Relaxed structures: Ti3Sn

In Ti3Sn, every Sn atom was replaced by Ge or In. Each began in the structure of Ti3Sn, and the atoms and the lattice relaxed within its symmetry.

Ti3Sn (Pm-3n), relaxed in LDA (GPAW):
{"group": "Pm-3n", "cell": {"a": 5.115}, "sites": [["Sn", "2a", 0, 0, 0], ["Ti", "6c", 0, 0.5, 0.25]]}

Ti3Sn (Pm-3n), relaxed in mBEEF (VASP):
{"group": "Pm-3n", "cell": {"a": 5.2}, "sites": [["Sn", "2a", 0, 0, 0], ["Ti", "6c", 0, 0.5, 0.25]]}

Ti3Ge (Pm-3n), relaxed in LDA (GPAW):
{"group": "Pm-3n", "cell": {"a": 4.93}, "sites": [["Ge", "2a", 0, 0, 0], ["Ti", "6c", 0, 0.5, 0.25]]}

Ti3In (Pm-3n), relaxed in LDA (GPAW):
{"group": "Pm-3n", "cell": {"a": 5.112}, "sites": [["In", "2a", 0, 0, 0], ["Ti", "6c", 0, 0.5, 0.25]]}

Ti3In (Pm-3n), relaxed in mBEEF (VASP):
{"group": "Pm-3n", "cell": {"a": 5.218}, "sites": [["In", "2a", 0, 0, 0], ["Ti", "6c", 0, 0.5, 0.25]]}

Ti3Ge (Pm-3n), held on the lattice of Ti3Sn, spin-polarized, relaxed in r2SCAN (VASP):
{"group": "Pm-3n", "cell": {"a": 5.233}, "sites": [["Ge", "2a", 0, 0, 0], ["Ti", "6c", 0, 0.5, 0.25]]}

Ti3Ge (Pm-3n), held on the lattice of Ti3Sn, spin-polarized, relaxed in PBEsol (VASP):
{"group": "Pm-3n", "cell": {"a": 5.176}, "sites": [["Ge", "2a", 0, 0, 0], ["Ti", "6c", 0, 0.5, 0.25]]}

Ti3Ge (Pm-3n), held on the lattice of Ti3Sn, spin-polarized, relaxed in LDA (GPAW):
{"group": "Pm-3n", "cell": {"a": 5.114}, "sites": [["Ge", "2a", 0, 0, 0], ["Ti", "6c", 0, 0.5, 0.25]]}

Ti3Ge (Pm-3n), held on the lattice of Ti3Sn, spin-polarized, relaxed in mBEEF (VASP):
{"group": "Pm-3n", "cell": {"a": 5.209}, "sites": [["Ge", "2a", 0, 0, 0], ["Ti", "6c", 0, 0.5, 0.25]]}
